Relaxed structures: SrFe2P4O14

Biaxial strain was applied to SrFe2P4O14 in the (001) plane. Positive strain is tensile. The atoms and the rest of the lattice relaxed, so that the only stress is the imposed one.

SrFe2P4O14 (P-1), spin-polarized, not the ground state, relaxed in PBEsol (VASP):
{"group": "P-1", "cell": {"a": 4.817, "b": 7.147, "c": 7.856, "alpha": 89.57, "beta": 87.63, "gamma": 72.72}, "sites": [["Fe", "1c", 0, 0.5, 0], ["Fe", "1f", 0.5, 0, 0.5], ["O", "2i", 0.0055, 0.7621, 0.1147], ["O", "2i", 0.1222, 0.1779, 0.5664], ["O", "2i", 0.185, 0.5658, 0.7922], ["O", "2i", 0.3104, 0.5557, 0.3487], ["O", "2i", 0.3169, 0.9046, 0.289], ["O", "2i", 0.3883, 0.3521, 0.0804], ["O", "2i", 0.4103, 0.8048, 0.651], ["P", "2i", 0.1164, 0.7726, 0.2962], ["P", "2i", 0.4636, 0.6192, 0.7548], ["Sr", "1d", 0.5, 0, 0]]}

SrFe2P4O14 (P-1), -3% biaxial strain in the (001) plane, spin-polarized, not the ground state, relaxed in PBEsol (VASP):
{"group": "P-1", "cell": {"a": 4.673, "b": 6.932, "c": 8.068, "alpha": 88.91, "beta": 88.97, "gamma": 72.73}, "sites": [["Fe", "1c", 0, 0.5, 0], ["Fe", "1f", 0.5, 0, 0.5], ["O", "2i", 0.0016, 0.7689, 0.1135], ["O", "2i", 0.1311, 0.1939, 0.574], ["O", "2i", 0.1593, 0.5685, 0.7924], ["O", "2i", 0.2952, 0.9257, 0.2913], ["O", "2i", 0.3297, 0.5588, 0.3436], ["O", "2i", 0.3895, 0.808, 0.6465], ["O", "2i", 0.4007, 0.3512, 0.0838], ["P", "2i", 0.1092, 0.7771, 0.2939], ["P", "2i", 0.4463, 0.6208, 0.7538], ["Sr", "1d", 0.5, 0, 0]]}

SrFe2P4O14 (P-1), -1.5% biaxial strain in the (001) plane, spin-polarized, not the ground state, relaxed in PBEsol (VASP):
{"group": "P-1", "cell": {"a": 4.745, "b": 7.039, "c": 7.959, "alpha": 89.25, "beta": 88.3, "gamma": 72.73}, "sites": [["Fe", "1c", 0, 0.5, 0], ["Fe", "1f", 0.5, 0, 0.5], ["O", "2i", 0.0027, 0.7656, 0.1143], ["O", "2i", 0.1259, 0.1857, 0.5694], ["O", "2i", 0.1724, 0.567, 0.7923], ["O", "2i", 0.3074, 0.9142, 0.2901], ["O", "2i", 0.3193, 0.5565, 0.3461], ["O", "2i", 0.3946, 0.3518, 0.0816], ["O", "2i", 0.3999, 0.807, 0.6494], ["P", "2i", 0.113, 0.7745, 0.2952], ["P", "2i", 0.4551, 0.6202, 0.7545], ["Sr", "1d", 0.5, 0, 0]]}

SrFe2P4O14 (P-1), +1.5% biaxial strain in the (001) plane, spin-polarized, not the ground state, relaxed in PBEsol (VASP):
{"group": "P-1", "cell": {"a": 4.89, "b": 7.253, "c": 7.763, "alpha": 89.83, "beta": 86.98, "gamma": 72.73}, "sites": [["Fe", "1c", 0, 0.5, 0], ["Fe", "1f", 0.5, 0, 0.5], ["O", "2i", 0.0094, 0.7583, 0.1147], ["O", "2i", 0.1204, 0.171, 0.5647], ["O", "2i", 0.197, 0.5647, 0.7925], ["O", "2i", 0.3028, 0.5559, 0.3513], ["O", "2i", 0.3233, 0.897, 0.2882], ["O", "2i", 0.3816, 0.3523, 0.0801], ["O", "2i", 0.4202, 0.8021, 0.6512], ["P", "2i", 0.1192, 0.771, 0.297], ["P", "2i", 0.4718, 0.618, 0.7545], ["Sr", "1d", 0.5, 0, 0]]}

SrFe2P4O14 (P-1), +3% biaxial strain in the (001) plane, spin-polarized, not the ground state, relaxed in PBEsol (VASP):
{"group": "P-1", "cell": {"a": 4.962, "b": 7.361, "c": 7.678, "alpha": 90.03, "beta": 93.68, "gamma": 107.27}, "sites": [["Fe", "1c", 0, 0.5, 0], ["Fe", "1f", 0.5, 0, 0.5], ["O", "2i", 0.0137, 0.2461, 0.8853], ["O", "2i", 0.1196, 0.8347, 0.4363], ["O", "2i", 0.2086, 0.4361, 0.2072], ["O", "2i", 0.2964, 0.4436, 0.6459], ["O", "2i", 0.3275, 0.1096, 0.7126], ["O", "2i", 0.3748, 0.6477, 0.9194], ["O", "2i", 0.4291, 0.2006, 0.349], ["P", "2i", 0.1213, 0.2307, 0.7022], ["P", "2i", 0.4796, 0.3832, 0.2461], ["Sr", "1d", 0.5, 0, 0]]}

SrFe2P4O14 (P-1), +3% biaxial strain in the (001) plane, other dimensions held, spin-polarized, not the ground state, relaxed in PBEsol (VASP):
{"group": "P-1", "cell": {"a": 4.962, "b": 7.361, "c": 7.857, "alpha": 89.56, "beta": 87.56, "gamma": 72.73}, "sites": [["Fe", "1c", 0, 0.5, 0], ["Fe", "1f", 0.5, 0, 0.5], ["O", "2i", 0.0098, 0.7566, 0.1135], ["O", "2i", 0.1238, 0.1637, 0.5735], ["O", "2i", 0.2127, 0.5634, 0.7976], ["O", "2i", 0.299, 0.5615, 0.3494], ["O", "2i", 0.3174, 0.8993, 0.2859], ["O", "2i", 0.3673, 0.3502, 0.0881], ["O", "2i", 0.4326, 0.7917, 0.6417], ["P", "2i", 0.1169, 0.7739, 0.294], ["P", "2i", 0.482, 0.6144, 0.7516], ["Sr", "1d", 0.5, 0, 0]]}
